Computed properties of Si2WMo (F-43m)

Si2WMo was built from Ti2WMo (F-43m; itself made from Mo by substitution) by replacing Ti by Si.

Structure relaxed by PBEsol in our DFT code. Relaxed separately: RPBE+SOC (VASP).

Computing times, on virtual CPUs of a shared Intel Xeon (Granite Rapids) server
Method | k-points | One run
PBEsol (our DFT code) | 11×11×11 | 19 s on 1 CPU
RPBE+SOC (VASP) | 11×11×11 | not given
r2SCAN (our DFT code) | 11×11×11 | 12 s on 1 CPU
One run is the wall time to compute the 4-atom cell from scratch, at fixed geometry with those k-points, plus any analysis of its bands, orbitals and charges, which differs between methods.

A machine-learned potential finds that this structure, once disturbed, distorts and gains at least 466 meV per atom. The plasma energy is the unscreened one, from the bands' slopes on the Fermi surface, which was sampled on a fine grid of its own, and not on the k-mesh. It is not the plasmon's energy, which is shifted by transitions between bands. Among metals that have been measured, Drude fits to optical data mostly come within 10% of such values for simple and noble metals. They are up to about 40% lower for transition metals and their compounds, and lower still for strongly correlated ones. Spin-orbit coupling can matter with W: in tests on metals with 5d elements, it lowered the plasma energy by 5% typically and 17% at most. The product ρλ of resistivity and mean free path follows from the Fermi surface alone, which was sampled on a fine grid of its own, and not on the k-mesh. It assumes one mean free path λ for all electrons, and gives neither ρ nor λ by itself. The smaller it is, the less resistivity a thin film's or wire's surfaces add. As a guide to real films it is rough: among metals that have been measured, fits to resistivity against thickness match it for some, and are larger for most, at times tenfold. Spin-orbit coupling can matter with W: in tests on W and Pt, it raised ρλ by 10 to 25%.

Formation energy (eV/atom): PBEsol gives 0.115, RPBE+SOC gives 0.207
Volume per atom (Å³): PBEsol gives 14.32, RPBE+SOC gives 14.90
Drude plasma energy (mean over directions), in eV: PBEsol gives 5.61
Resistivity times mean free path, ρλ (mean over directions), in 10⁻¹⁶ Ω m²: PBEsol gives 7.61

It has no band gap in PBEsol, and the states at the Fermi level are mainly Mo d, W d and Si s.

At 0 K, PBEsol finds no imaginary vibration at the zone centre, though the machine-learned potential MACE-MPA-0 finds it unstable against strain. In PBEsol it is unstable against its elements.

The crystal is cubic, F-43m (No. 216), with a = 6.119 Å. Its sites are Si 4b (0, 0, 1/2), 4d (1/4, 1/4, 3/4); Mo 4a (0, 0, 0); W 4c (1/4, 1/4, 1/4).